CrHfCN (P4/mmm)

This crystal was derived from CrTiCN (P4/mmm; itself made from TiN by substitution) by replacing Ti by Hf.

Structure relaxed by PBEsol in our DFT code. Also run on that structure: the hybrid HSE06 (our DFT code) and LAK (VASP). Relaxed separately: the machine-learned potential MACE-MPA-0.

Computing times, on virtual CPUs of a shared Intel Xeon (Granite Rapids) server
Method | k-points | One run
PBEsol (our DFT code) | 13×13×9 | 85 s on 1 CPU
LAK (VASP) | 13×13×9 | not given
HSE06 (our DFT code) | 7×7×5 | 70 s on 4 CPUs
MACE-MPA-0 | n/a | under 1 s on 1 CPU
One run is the wall time to compute the 4-atom cell from scratch, at fixed geometry with those k-points, plus any analysis of its bands, orbitals and charges, which differs between methods.

The density of states is a broadened average over interpolated bands, and can be 20% or more from the value at the Fermi level itself. The formation energy's elemental references include diamond-cubic C. Bulk CrHfCN was computed with parallel spins. At its relaxed geometry under PBEsol, the lower of two antiparallel starts ends about 85 meV per magnetic atom higher, and no other order was tried.

Tetragonal, P4/mmm (No. 123), with a = 3.063 Å, c = 4.426 Å
C 1b (0, 0, 1/2)
N 1c (1/2, 1/2, 0)
Hf 1a (0, 0, 0)
Cr 1d (1/2, 1/2, 1/2)

At 0 K, PBEsol finds no imaginary vibration at the zone centre.

Property | Method and value
Formation energy (eV/atom) | PBEsol gives −0.749, MACE-MPA-0 gives −0.809
Spin moment per atom (μB) | PBEsol gives 0.54, HSE06 gives 0.67, LAK gives 0.64
Volume per atom (Å³) | PBEsol gives 10.38, MACE-MPA-0 gives 10.35
Bulk modulus (GPa) | PBEsol gives 252, MACE-MPA-0 gives 242
Density of states at E_F (states/eV per atom) | PBEsol gives 0.49, LAK gives 0.21
Shear modulus (GPa) | PBEsol gives 168, MACE-MPA-0 gives 158
Debye temperature from elasticity (K) | PBEsol gives 611, MACE-MPA-0 gives 593
Highest phonon at Γ (cm⁻¹) | PBEsol gives 660, MACE-MPA-0 gives 594

It has no band gap in PBEsol, and the states at the Fermi level are mainly Cr d. All-electron LDA in the program FLEUR disagrees on the density of states at E_F, giving 0.67 states/eV per atom.